Crystal record: LaSmAu2Ag4 (Pmm2)

LaSmAu2Ag4 was modelled from LaAuAg2 (Pmm2) by replacing 50% of the La by Sm in an ordered pattern.

VASP relaxed the cell in PBEsol, with PBE PAW potentials (Ag, La, Sm, Au), a 500 eV cutoff, Gaussian smearing of 0.1 eV. That geometry also served for the hybrid HSE06 (our DFT code). A copy was also relaxed with the machine-learned potential PET-OMat-S.

Computing times, on virtual CPUs of a shared AMD EPYC server
Method | k-points | One run
PBEsol (VASP) | 8×6×7 | not given
r2SCAN (VASP) | 8×6×7 | not given
HSE06 (our DFT code) | 7×5×6 | 20 min on 16 CPUs
HSE12s (our DFT code) | 7×5×6 | 45 min on 16 CPUs
PET-OMat-S | n/a | under 1 s on 1 CPU
One run is the wall time to compute the 8-atom cell from scratch, at fixed geometry with those k-points, plus any analysis of its bands, orbitals and charges, which differs between methods.

PBEsol: Without U the 4f levels lie too near the Fermi level. HSE06: An open 4f shell can settle in one of several states, which need not be the lowest. HSE06 tends to make a metal's bands too wide and its moments too large, so a GGA is often nearer to measurement. The density of states is a broadened average over interpolated bands, and can be 20% or more from the value at the Fermi level itself. The spins were started parallel, and another order may lie lower.

Orthorhombic, Pmm2 (No. 25), with a = 4.783 Å, b = 6.649 Å, c = 5.354 Å
Ag 1b (0, 1/2, 0.925), 1c (1/2, 0, 0.415), 2g (0, 0.223, 0.519)
Sm 1a (0, 0, 0.014)
La 1d (1/2, 1/2, 0.344)
Au 2h (1/2, 0.262, 0.850)

At 0 K, PET-OMat-S finds a vibration that is very soft or unstable.

Formation energy (eV/atom): PBEsol gives −0.346, PET-OMat-S gives −0.434
Spin moment per atom (μB): PBEsol gives 0.72, HSE06 gives 0.72
Volume per atom (Å³): PBEsol gives 21.28, PET-OMat-S gives 22.17
Bulk modulus (GPa): PET-OMat-S gives 72
Density of states within 0.4 eV of E_F (states/eV per atom): PBEsol gives 1.40, HSE06 gives 0.51

It has no band gap in PBEsol, and the states at the Fermi level are mainly Sm f. It has none in HSE06 or HSE12s either. With 10×7×9 k-points in place of 8×6×7, PBEsol gives a density of states within 0.4 eV of E_F of 1.55 states/eV per atom. TM in the program VASP has no result, as it failed a test of convergence. r2SCAN in our DFT code has no result, as its electronic state failed the program's own checks.